Relaxed structures: NaAgF4

One point defect at a time was put into NaAgF4: Na vacancy; Na-on-Ag antisite; O interstitial. The perfect cell has 24 atoms. Its lattice was held, and the atoms relaxed.

NaAgF4 (I4/mcm), relaxed in r2SCAN (VASP):
{"group": "I4/mcm", "cell": {"a": 5.473, "c": 10.423}, "sites": [["Ag", "4d", 0, 0.5, 0], ["F", "16l", 0.1806, 0.3194, 0.3722], ["Na", "4a", 0, 0, 0.25]]}

NaAgF4 (I4/mcm), relaxed in PBEsol (VASP):
{"group": "I4/mcm", "cell": {"a": 5.53, "c": 10.493}, "sites": [["Ag", "4d", 0, 0.5, 0], ["F", "16l", 0.1778, 0.3222, 0.3732], ["Na", "4a", 0, 0, 0.25]]}

NaAgF4 (I4/mcm), relaxed in LDA (SIESTA):
{"group": "I4/mcm", "cell": {"a": 5.357, "c": 10.22}, "sites": [["Ag", "4d", 0, 0.5, 0], ["F", "16l", 0.186, 0.314, 0.3707], ["Na", "4a", 0, 0, 0.25]]}

A neutral Na vacancy in NaAgF4 (I4/mcm), 24-atom cell, spin-polarized, relaxed in r2SCAN (VASP):
{"group": "C222", "cell": {"a": 7.74, "b": 10.423, "c": 7.74}, "sites": [["Ag", "4k", 0.25, 0.25, 0.2534], ["Ag", "4k", 0.25, 0.25, 0.7546], ["F", "8l", 0.0586, 0.1336, 0.26], ["F", "8l", 0.0793, 0.3845, 0.2534], ["F", "8l", 0.2372, 0.3745, 0.9345], ["F", "8l", 0.2424, 0.3769, 0.5724], ["Na", "2b", 0, 0.5, 0], ["Na", "2c", 0, 0.5, 0.5], ["Na", "2d", 0, 0, 0.5]]}

A neutral Na vacancy in NaAgF4 (I4/mcm), 24-atom cell, spin-polarized, relaxed in PBEsol (VASP):
{"group": "C222", "cell": {"a": 7.821, "b": 10.493, "c": 7.821}, "sites": [["Ag", "4k", 0.25, 0.25, 0.2547], ["Ag", "4k", 0.25, 0.25, 0.7546], ["F", "8l", 0.0596, 0.1363, 0.2607], ["F", "8l", 0.0853, 0.3855, 0.2541], ["F", "8l", 0.2362, 0.3737, 0.9315], ["F", "8l", 0.2412, 0.3759, 0.5755], ["Na", "2b", 0, 0.5, 0], ["Na", "2c", 0, 0.5, 0.5], ["Na", "2d", 0, 0, 0.5]]}

A neutral Na vacancy in NaAgF4 (I4/mcm), 24-atom cell, spin-polarized, relaxed in LDA (SIESTA):
{"group": "C222", "cell": {"a": 7.576, "b": 10.22, "c": 7.576}, "sites": [["Ag", "4k", 0.25, 0.25, 0.2505], ["Ag", "4k", 0.25, 0.25, 0.7545], ["F", "8l", 0.0579, 0.128, 0.2539], ["F", "8l", 0.0684, 0.3828, 0.2516], ["F", "8l", 0.2449, 0.3771, 0.9395], ["F", "8l", 0.2464, 0.3782, 0.5659], ["Na", "2b", 0, 0.5, 0], ["Na", "2c", 0, 0.5, 0.5], ["Na", "2d", 0, 0, 0.5]]}

A neutral Na-on-Ag antisite in NaAgF4 (I4/mcm), 24-atom cell, relaxed in r2SCAN (VASP) (doubtful: the cell, or its vacuum, may be too small for this result):
24
Lattice="2.7365 2.7365 -5.2116 2.7365 2.7365 5.2116 5.473 -5.473 0" pbc="T T T"
F 6.799 -1.388 -4.211
F 3.682 0.948 -3.814
Na 8.153 -2.689 -2.591
Na 5.496 -0.033 -2.591
F 4.516 1.781 -1.368
F 3.779 -0.981 -1.296
F 1.774 1.022 -1.313
F 9.362 -0.886 -1.244
F 7.322 1.164 -1.243
F 6.852 -1.335 -0.971
Na 5.279 -2.552 0.015
Ag 2.73 -0.003 0.015
Ag 8.202 -0.002 0.015
Ag 5.466 2.734 0.015
F 9.086 -1.162 1.273
F 3.708 -1.051 1.326
F 7.036 0.879 1.272
F 1.705 0.954 1.343
F 4.448 1.711 1.305
F 6.386 -1.821 1.792
Na 5.418 0.046 2.621
Na 2.779 2.685 2.621
F 7.284 -0.923 3.449
F 3.753 1.016 3.936

A neutral Na-on-Ag antisite in NaAgF4 (I4/mcm), 24-atom cell, relaxed in PBEsol (VASP) (doubtful: the cell, or its vacuum, may be too small for this result):
24
Lattice="2.7652 2.7652 -5.2465 2.7652 2.7652 5.2465 5.5304 -5.5304 0" pbc="T T T"
F 6.844 -1.427 -4.271
F 3.704 0.943 -3.848
Na 8.25 -2.729 -2.608
Na 5.547 -0.026 -2.608
F 4.578 1.817 -1.368
F 3.809 -0.972 -1.294
F 1.811 1.024 -1.308
F 9.458 -0.872 -1.234
F 7.417 1.178 -1.233
F 6.948 -1.323 -0.945
Na 5.364 -2.608 0.015
Ag 2.761 -0.005 0.015
Ag 8.285 0.001 0.015
Ag 5.523 2.764 0.015
F 9.158 -1.171 1.264
F 3.728 -1.053 1.324
F 1.732 0.945 1.338
F 7.108 0.869 1.263
F 4.507 1.746 1.302
F 6.399 -1.886 1.841
Na 5.481 0.04 2.638
Na 2.791 2.73 2.638
F 7.407 -0.878 3.435
F 3.775 1.014 3.974

A neutral Na-on-Ag antisite in NaAgF4 (I4/mcm), 24-atom cell, relaxed in LDA (SIESTA) (doubtful: the cell, or its vacuum, may be too small for this result):
24
Lattice="2.6785 2.6785 -5.1099 2.6785 2.6785 5.1099 5.3569 -5.3569 0" pbc="T T T"
F 6.691 -1.33 -4.076
F 3.633 0.968 -3.727
Na 7.967 -2.619 -2.54
Na 5.401 -0.053 -2.54
F 4.38 1.715 -1.354
F 3.705 -0.995 -1.287
F 9.139 -0.956 -1.257
F 1.672 1.037 -1.29
F 7.065 1.118 -1.257
F 6.678 -1.343 -1.005
Na 5.3 -2.63 0.015
Ag 2.666 0.004 0.015
Ag 8.024 0.003 0.015
Ag 5.345 2.682 0.015
F 8.982 -1.112 1.286
F 3.664 -1.036 1.316
F 1.632 0.997 1.32
F 6.908 0.961 1.286
F 4.315 1.652 1.291
F 6.414 -1.604 1.621
Na 5.288 0.06 2.569
Na 2.72 2.628 2.569
F 6.952 -1.066 3.518
F 3.696 1.033 3.848

A neutral O interstitial in NaAgF4 (I4/mcm), 24-atom cell, relaxed in r2SCAN (VASP):
25
Lattice="2.7365 2.7365 -5.2116 2.7365 2.7365 5.2116 5.473 -5.473 0" pbc="T T T"
F 7.215 -0.976 -3.885
F 3.688 1.035 -3.741
Na 5.499 0.057 -2.658
Na 8.101 -2.712 -2.583
F 3.818 -1.081 -1.566
F 1.753 0.983 -1.554
F 7.193 1.016 -1.401
F 6.449 -1.721 -1.333
F 9.154 -0.944 -1.332
F 4.49 1.706 -1.157
Ag 2.798 -0.061 -0.279
Ag 5.438 -2.702 -0.014
Ag 8.16 0.05 -0.035
Ag 5.461 2.749 0.151
O 1.724 1.013 0.898
F 3.781 -1.045 1.1
F 6.449 -1.742 1.327
F 9.137 -0.928 1.313
F 7.164 1.045 1.271
F 4.438 1.785 1.471
F 2.121 0.615 2.216
Na 8.185 -2.628 2.628
Na 5.416 -0.026 2.553
F 7.194 -0.976 3.878
F 3.767 0.983 4.055

A neutral O interstitial in NaAgF4 (I4/mcm), 24-atom cell, relaxed in PBEsol (VASP):
25
Lattice="2.7652 2.7652 -5.2465 2.7652 2.7652 5.2465 5.5304 -5.5304 0" pbc="T T T"
F 7.305 -0.973 -3.903
F 3.712 1.031 -3.776
Na 5.55 0.054 -2.675
Na 8.169 -2.745 -2.593
F 3.853 -1.087 -1.573
F 1.797 0.968 -1.571
F 7.285 1.011 -1.405
F 6.505 -1.759 -1.313
F 9.236 -0.941 -1.338
F 4.554 1.744 -1.159
Ag 2.833 -0.067 -0.289
Ag 5.499 -2.734 0.006
Ag 8.246 0.05 -0.04
Ag 5.52 2.775 0.152
O 1.755 1.01 0.873
F 3.807 -1.042 1.092
F 6.503 -1.775 1.343
F 9.216 -0.921 1.309
F 7.253 1.043 1.265
F 4.499 1.818 1.471
F 2.121 0.644 2.211
Na 5.476 -0.02 2.571
Na 8.276 -2.639 2.653
F 7.289 -0.974 3.934
F 3.786 0.976 4.087

A neutral O interstitial in NaAgF4 (I4/mcm), 24-atom cell, relaxed in LDA (SIESTA):
25
Lattice="2.6785 2.6785 -5.1099 2.6785 2.6785 5.1099 5.3569 -5.3569 0" pbc="T T T"
F 7.043 -0.991 -3.818
F 3.639 1.039 -3.652
Na 5.39 0.06 -2.615
Na 7.94 -2.649 -2.536
F 3.76 -1.082 -1.55
F 1.661 1.017 -1.504
F 6.993 1.042 -1.362
F 6.335 -1.64 -1.342
F 8.974 -0.939 -1.336
F 4.355 1.654 -1.155
Ag 2.737 -0.058 -0.271
Ag 5.324 -2.646 -0.04
Ag 7.985 0.051 -0.029
Ag 5.34 2.695 0.146
O 1.681 0.998 0.931
F 3.732 -1.053 1.095
F 6.348 -1.686 1.292
F 8.981 -0.946 1.292
F 6.997 1.039 1.287
F 4.317 1.718 1.458
F 2.118 0.56 2.215
Na 5.297 -0.033 2.495
Na 8.006 -2.583 2.574
F 6.997 -0.978 3.768
F 3.703 1.002 3.955
